Relaxed structures: HfTi3Al2C2

In HfTi3Al2C2, one Ti atom in 12 (site 3 of 3) was replaced by Mg, Zr or Nb. All runs used one cell of 32 atoms, in which the atoms and the lattice relaxed.

HfTi3Al2C2 (P3m1), relaxed in MS1 (VASP):
{"group": "P3m1", "cell": {"a": 3.121, "c": 13.858}, "sites": [["Al", "1a", 0, 0, 0.7526], ["Al", "1c", "2/3", "1/3", 0.2421], ["C", "1b", "1/3", "2/3", 0.5087], ["C", "1b", "1/3", "2/3", 0.9975], ["Hf", "1a", 0, 0, 0.4151], ["Ti", "1a", 0, 0, 0.0793], ["Ti", "1c", "2/3", "1/3", 0.5896], ["Ti", "1c", "2/3", "1/3", 0.9152]]}

HfTi3Al2C2 (P3m1), relaxed in HSE06 (our DFT code):
{"group": "P3m1", "cell": {"a": 3.105, "c": 13.849}, "sites": [["Al", "1a", 0, 0, 0.2471], ["Al", "1c", "2/3", "1/3", 0.7587], ["C", "1b", "1/3", "2/3", 0.0024], ["C", "1b", "1/3", "2/3", 0.4897], ["Hf", "1a", 0, 0, 0.5852], ["Ti", "1a", 0, 0, 0.9219], ["Ti", "1c", "2/3", "1/3", 0.0835], ["Ti", "1c", "2/3", "1/3", 0.4115]]}

Mg substituting for Ti (site 3 of 3) in HfTi3Al2C2 (P3m1), 1 in 12, relaxed in r2SCAN (our DFT code):
{"group": "P3m1", "cell": {"a": 6.242, "c": 13.928}, "sites": [["Al", "1a", 0, 0, 0.758], ["Al", "1c", "2/3", "1/3", 0.2471], ["Al", "3d", 0.0159, 0.508, 0.7554], ["Al", "3d", 0.1689, 0.3377, 0.2479], ["C", "1b", "1/3", "2/3", 0.0021], ["C", "1b", "1/3", "2/3", 0.4901], ["C", "3d", 0.3219, 0.161, 0.0065], ["C", "3d", 0.3332, 0.1666, 0.4903], ["Hf", "1c", "2/3", "1/3", 0.5847], ["Hf", "3d", 0.1666, 0.3333, 0.5847], ["Mg", "1c", "2/3", "1/3", 0.9142], ["Ti", "1a", 0, 0, 0.0882], ["Ti", "1a", 0, 0, 0.4105], ["Ti", "3d", 0, 0.5, 0.4112], ["Ti", "3d", 0.1655, 0.331, 0.9226], ["Ti", "3d", 0.5023, 0.0045, 0.083]]}

Mg substituting for Ti (site 3 of 3) in HfTi3Al2C2 (P3m1), 1 in 12, relaxed in PBEsol (our DFT code):
{"group": "P3m1", "cell": {"a": 6.206, "c": 13.856}, "sites": [["Al", "1a", 0, 0, 0.7587], ["Al", "1c", "2/3", "1/3", 0.2469], ["Al", "3d", 0.0155, 0.5078, 0.7555], ["Al", "3d", 0.1687, 0.3374, 0.2478], ["C", "1b", "1/3", "2/3", 0.0024], ["C", "1b", "1/3", "2/3", 0.4898], ["C", "3d", 0.3219, 0.161, 0.0069], ["C", "3d", 0.3331, 0.1666, 0.4899], ["Hf", "1c", "2/3", "1/3", 0.5841], ["Hf", "3d", 0.1665, 0.333, 0.5842], ["Mg", "1c", "2/3", "1/3", 0.9145], ["Ti", "1a", 0, 0, 0.0885], ["Ti", "1a", 0, 0, 0.4103], ["Ti", "3d", 0.0001, 0.5001, 0.4109], ["Ti", "3d", 0.1655, 0.3309, 0.9233], ["Ti", "3d", 0.5021, 0.0042, 0.0831]]}

Mg substituting for Ti (site 3 of 3) in HfTi3Al2C2 (P3m1), 1 in 12, relaxed in r2SCAN+SOC (our DFT code):
{"group": "P3m1", "cell": {"a": 6.24, "c": 13.925}, "sites": [["Al", "1a", 0, 0, 0.7579], ["Al", "1c", "2/3", "1/3", 0.2471], ["Al", "3d", 0.0159, 0.508, 0.7553], ["Al", "3d", 0.1689, 0.3377, 0.2479], ["C", "1b", "1/3", "2/3", 0.0021], ["C", "1b", "1/3", "2/3", 0.4902], ["C", "3d", 0.3219, 0.161, 0.0065], ["C", "3d", 0.3332, 0.1666, 0.4905], ["Hf", "1c", "2/3", "1/3", 0.5847], ["Hf", "3d", 0.1666, 0.3333, 0.5847], ["Mg", "1c", "2/3", "1/3", 0.9142], ["Ti", "1a", 0, 0, 0.0883], ["Ti", "1a", 0, 0, 0.4106], ["Ti", "3d", 0, 0.5, 0.4112], ["Ti", "3d", 0.1655, 0.331, 0.9225], ["Ti", "3d", 0.5022, 0.0045, 0.083]]}

Mg substituting for Ti (site 3 of 3) in HfTi3Al2C2 (P3m1), 1 in 12, relaxed in MS1 (VASP):
{"group": "P3m1", "cell": {"a": 6.257, "c": 13.905}, "sites": [["Al", "1a", 0, 0, 0.7578], ["Al", "1c", "2/3", "1/3", 0.2473], ["Al", "3d", 0.0163, 0.5082, 0.7553], ["Al", "3d", 0.1684, 0.3369, 0.2481], ["C", "1b", "1/3", "2/3", 0.0025], ["C", "1b", "1/3", "2/3", 0.4906], ["C", "3d", 0.3227, 0.1613, 0.0066], ["C", "3d", 0.3332, 0.1666, 0.4909], ["Hf", "1c", "2/3", "1/3", 0.584], ["Hf", "3d", 0.1666, 0.3333, 0.5841], ["Mg", "1c", "2/3", "1/3", 0.9143], ["Ti", "1a", 0, 0, 0.0892], ["Ti", "1a", 0, 0, 0.4099], ["Ti", "3d", 0.0001, 0.5, 0.4104], ["Ti", "3d", 0.1656, 0.3312, 0.922], ["Ti", "3d", 0.5022, 0.0043, 0.0841]]}

Mg substituting for Ti (site 3 of 3) in HfTi3Al2C2 (P3m1), 1 in 12, relaxed in HSE06 (our DFT code):
{"group": "P3m1", "cell": {"a": 6.227, "c": 13.903}, "sites": [["Al", "1a", 0, 0, 0.7588], ["Al", "1c", "2/3", "1/3", 0.2468], ["Al", "3d", 0.0158, 0.5079, 0.756], ["Al", "3d", 0.1686, 0.3371, 0.2478], ["C", "1b", "1/3", "2/3", 0.0023], ["C", "1b", "1/3", "2/3", 0.489], ["C", "3d", 0.3214, 0.1607, 0.0068], ["C", "3d", 0.3331, 0.1666, 0.4893], ["Hf", "1c", "2/3", "1/3", 0.5844], ["Hf", "3d", 0.1667, 0.3334, 0.5844], ["Mg", "1c", "2/3", "1/3", 0.9145], ["Ti", "1a", 0, 0, 0.0881], ["Ti", "1a", 0, 0, 0.4109], ["Ti", "3d", 0.1655, 0.3309, 0.9234], ["Ti", "3d", 0.5, 0.0001, 0.4114], ["Ti", "3d", 0.5024, 0.0048, 0.0826]]}

Zr substituting for Ti (site 3 of 3) in HfTi3Al2C2 (P3m1), 1 in 12, relaxed in r2SCAN (our DFT code):
{"group": "P3m1", "cell": {"a": 6.261, "c": 13.938}, "sites": [["Al", "1a", 0, 0, 0.7585], ["Al", "1c", "2/3", "1/3", 0.2478], ["Al", "3d", 0.0181, 0.509, 0.7542], ["Al", "3d", 0.1677, 0.3354, 0.2483], ["C", "1b", "1/3", "2/3", 0.0038], ["C", "1b", "1/3", "2/3", 0.4897], ["C", "3d", 0.3271, 0.1635, 0.0057], ["C", "3d", 0.3341, 0.167, 0.4903], ["Hf", "1c", "2/3", "1/3", 0.5859], ["Hf", "3d", 0.1666, 0.3332, 0.5833], ["Ti", "1a", 0, 0, 0.0866], ["Ti", "1a", 0, 0, 0.4108], ["Ti", "3d", 0.0007, 0.5003, 0.0853], ["Ti", "3d", 0.1668, 0.3337, 0.9231], ["Ti", "3d", 0.5003, 0.0006, 0.4111], ["Zr", "1c", "2/3", "1/3", 0.9134]]}

Zr substituting for Ti (site 3 of 3) in HfTi3Al2C2 (P3m1), 1 in 12, relaxed in PBEsol (our DFT code):
{"group": "P3m1", "cell": {"a": 6.223, "c": 13.864}, "sites": [["Al", "1a", 0, 0, 0.7589], ["Al", "1c", "2/3", "1/3", 0.2478], ["Al", "3d", 0.0158, 0.5079, 0.7544], ["Al", "3d", 0.1676, 0.3352, 0.2483], ["C", "1b", "1/3", "2/3", 0.0038], ["C", "1b", "1/3", "2/3", 0.4894], ["C", "3d", 0.3272, 0.1636, 0.0059], ["C", "3d", 0.334, 0.167, 0.4899], ["Hf", "1c", "2/3", "1/3", 0.5852], ["Hf", "3d", 0.1666, 0.3331, 0.583], ["Ti", "1a", 0, 0, 0.0867], ["Ti", "1a", 0, 0, 0.4107], ["Ti", "3d", 0.0009, 0.5005, 0.0852], ["Ti", "3d", 0.1667, 0.3334, 0.9236], ["Ti", "3d", 0.5003, 0.0005, 0.4109], ["Zr", "1c", "2/3", "1/3", 0.9142]]}

Zr substituting for Ti (site 3 of 3) in HfTi3Al2C2 (P3m1), 1 in 12, relaxed in r2SCAN+SOC (our DFT code):
{"group": "P3m1", "cell": {"a": 6.26, "c": 13.933}, "sites": [["Al", "1a", 0, 0, 0.7584], ["Al", "1c", "2/3", "1/3", 0.2479], ["Al", "3d", 0.018, 0.509, 0.754], ["Al", "3d", 0.1677, 0.3354, 0.2484], ["C", "1b", "1/3", "2/3", 0.0037], ["C", "1b", "1/3", "2/3", 0.4898], ["C", "3d", 0.3271, 0.1635, 0.0056], ["C", "3d", 0.3341, 0.167, 0.4904], ["Hf", "1c", "2/3", "1/3", 0.586], ["Hf", "3d", 0.1666, 0.3332, 0.5834], ["Ti", "1a", 0, 0, 0.0867], ["Ti", "1a", 0, 0, 0.4108], ["Ti", "3d", 0.0007, 0.5003, 0.0853], ["Ti", "3d", 0.1668, 0.3337, 0.923], ["Ti", "3d", 0.5003, 0.0007, 0.4111], ["Zr", "1c", "2/3", "1/3", 0.9133]]}

Zr substituting for Ti (site 3 of 3) in HfTi3Al2C2 (P3m1), 1 in 12, relaxed in MS1 (VASP):
{"group": "P3m1", "cell": {"a": 6.274, "c": 13.92}, "sites": [["Al", "1a", 0, 0, 0.7583], ["Al", "1c", "2/3", "1/3", 0.248], ["Al", "3d", 0.0154, 0.5077, 0.754], ["Al", "3d", 0.1676, 0.3352, 0.2485], ["C", "1b", "1/3", "2/3", 0.0037], ["C", "1b", "1/3", "2/3", 0.4904], ["C", "3d", 0.3274, 0.1637, 0.0058], ["C", "3d", 0.334, 0.167, 0.4909], ["Hf", "1c", "2/3", "1/3", 0.585], ["Hf", "3d", 0.1666, 0.3332, 0.5829], ["Ti", "1a", 0, 0, 0.0877], ["Ti", "1a", 0, 0, 0.4102], ["Ti", "3d", 0.0007, 0.5003, 0.086], ["Ti", "3d", 0.1666, 0.3331, 0.9224], ["Ti", "3d", 0.5002, 0.0005, 0.4104], ["Zr", "1c", "2/3", "1/3", 0.9139]]}

Zr substituting for Ti (site 3 of 3) in HfTi3Al2C2 (P3m1), 1 in 12, relaxed in HSE06 (our DFT code):
{"group": "P3m1", "cell": {"a": 6.245, "c": 13.912}, "sites": [["Al", "1a", 0, 0, 0.7593], ["Al", "1c", "2/3", "1/3", 0.2476], ["Al", "3d", 0.0157, 0.5079, 0.7548], ["Al", "3d", 0.1678, 0.3356, 0.2482], ["C", "1b", "1/3", "2/3", 0.0037], ["C", "1b", "1/3", "2/3", 0.4887], ["C", "3d", 0.3265, 0.1632, 0.0061], ["C", "3d", 0.334, 0.167, 0.4892], ["Hf", "1c", "2/3", "1/3", 0.5852], ["Hf", "3d", 0.1666, 0.3332, 0.583], ["Ti", "1a", 0, 0, 0.0865], ["Ti", "1a", 0, 0, 0.411], ["Ti", "3d", 0.0007, 0.5004, 0.0848], ["Ti", "3d", 0.1666, 0.3332, 0.9239], ["Ti", "3d", 0.5003, 0.0005, 0.4113], ["Zr", "1c", "2/3", "1/3", 0.9145]]}

Nb substituting for Ti (site 3 of 3) in HfTi3Al2C2 (P3m1), 1 in 12, relaxed in r2SCAN (our DFT code):
{"group": "P3m1", "cell": {"a": 6.237, "c": 13.867}, "sites": [["Al", "1a", 0, 0, 0.7573], ["Al", "1c", "2/3", "1/3", 0.2477], ["Al", "3d", 0.0034, 0.5017, 0.7574], ["Al", "3d", 0.1669, 0.3339, 0.2478], ["C", "1b", "1/3", "2/3", 0.0026], ["C", "1b", "1/3", "2/3", 0.4906], ["C", "3d", 0.3315, 0.1658, 0.0033], ["C", "3d", 0.3337, 0.1668, 0.4907], ["Hf", "1c", "2/3", "1/3", 0.5862], ["Hf", "3d", 0.1667, 0.3334, 0.5852], ["Nb", "1c", "2/3", "1/3", 0.9184], ["Ti", "1a", 0, 0, 0.0841], ["Ti", "1a", 0, 0, 0.4112], ["Ti", "3d", 0.0008, 0.5004, 0.0846], ["Ti", "3d", 0.1667, 0.3333, 0.9206], ["Ti", "3d", 0.5001, 0.0003, 0.4111]]}

Nb substituting for Ti (site 3 of 3) in HfTi3Al2C2 (P3m1), 1 in 12, relaxed in PBEsol (our DFT code):
{"group": "P3m1", "cell": {"a": 6.201, "c": 13.794}, "sites": [["Al", "1a", 0, 0, 0.7577], ["Al", "1c", "2/3", "1/3", 0.2476], ["Al", "3d", 0.0028, 0.5014, 0.7576], ["Al", "3d", 0.1669, 0.3339, 0.2478], ["C", "1b", "1/3", "2/3", 0.0028], ["C", "1b", "1/3", "2/3", 0.4903], ["C", "3d", 0.3314, 0.1657, 0.0035], ["C", "3d", 0.3337, 0.1668, 0.4904], ["Hf", "1c", "2/3", "1/3", 0.5856], ["Hf", "3d", 0.1667, 0.3334, 0.5848], ["Nb", "1c", "2/3", "1/3", 0.919], ["Ti", "1a", 0, 0, 0.084], ["Ti", "1a", 0, 0, 0.4111], ["Ti", "3d", 0.0008, 0.5004, 0.0844], ["Ti", "3d", 0.1667, 0.3334, 0.9211], ["Ti", "3d", 0.5001, 0.0003, 0.411]]}

Nb substituting for Ti (site 3 of 3) in HfTi3Al2C2 (P3m1), 1 in 12, relaxed in r2SCAN+SOC (our DFT code):
{"group": "P3m1", "cell": {"a": 6.235, "c": 13.864}, "sites": [["Al", "1a", 0, 0, 0.7572], ["Al", "1c", "2/3", "1/3", 0.2477], ["Al", "3d", 0.0034, 0.5017, 0.7573], ["Al", "3d", 0.1669, 0.3339, 0.2478], ["C", "1b", "1/3", "2/3", 0.0026], ["C", "1b", "1/3", "2/3", 0.4907], ["C", "3d", 0.3315, 0.1658, 0.0032], ["C", "3d", 0.3337, 0.1668, 0.4909], ["Hf", "1c", "2/3", "1/3", 0.5862], ["Hf", "3d", 0.1667, 0.3334, 0.5853], ["Nb", "1c", "2/3", "1/3", 0.9183], ["Ti", "1a", 0, 0, 0.0841], ["Ti", "1a", 0, 0, 0.4112], ["Ti", "3d", 0.0007, 0.5004, 0.0846], ["Ti", "3d", 0.1667, 0.3333, 0.9205], ["Ti", "3d", 0.5001, 0.0003, 0.4112]]}

Nb substituting for Ti (site 3 of 3) in HfTi3Al2C2 (P3m1), 1 in 12, relaxed in MS1 (VASP):
{"group": "P3m1", "cell": {"a": 6.249, "c": 13.848}, "sites": [["Al", "1a", 0, 0, 0.7573], ["Al", "1c", "2/3", "1/3", 0.2479], ["Al", "3d", 0.0026, 0.5013, 0.7575], ["Al", "3d", 0.167, 0.334, 0.2479], ["C", "1b", "1/3", "2/3", 0.0027], ["C", "1b", "1/3", "2/3", 0.4912], ["C", "3d", 0.3319, 0.1659, 0.0034], ["C", "3d", 0.3336, 0.1668, 0.4913], ["Hf", "1c", "2/3", "1/3", 0.5855], ["Hf", "3d", 0.1667, 0.3334, 0.5847], ["Nb", "1c", "2/3", "1/3", 0.9188], ["Ti", "1a", 0, 0, 0.0848], ["Ti", "1a", 0, 0, 0.4104], ["Ti", "3d", 0.0004, 0.5002, 0.0853], ["Ti", "3d", 0.1666, 0.3332, 0.9201], ["Ti", "3d", 0.5001, 0.0002, 0.4104]]}

Nb substituting for Ti (site 3 of 3) in HfTi3Al2C2 (P3m1), 1 in 12, relaxed in HSE06 (our DFT code):
{"group": "P3m1", "cell": {"a": 6.221, "c": 13.833}, "sites": [["Al", "1a", 0, 0, 0.7579], ["Al", "1c", "2/3", "1/3", 0.2476], ["Al", "3d", 0.0032, 0.5016, 0.7582], ["Al", "3d", 0.167, 0.3341, 0.2476], ["C", "1b", "1/3", "2/3", 0.0027], ["C", "1b", "1/3", "2/3", 0.4896], ["C", "3d", 0.331, 0.1655, 0.0036], ["C", "3d", 0.3336, 0.1668, 0.4897], ["Hf", "1c", "2/3", "1/3", 0.5857], ["Hf", "3d", 0.1667, 0.3334, 0.5849], ["Nb", "1c", "2/3", "1/3", 0.9192], ["Ti", "1a", 0, 0, 0.0838], ["Ti", "1a", 0, 0, 0.4113], ["Ti", "3d", 0.0004, 0.5002, 0.0841], ["Ti", "3d", 0.1664, 0.3329, 0.9213], ["Ti", "3d", 0.5001, 0.0002, 0.4113]]}
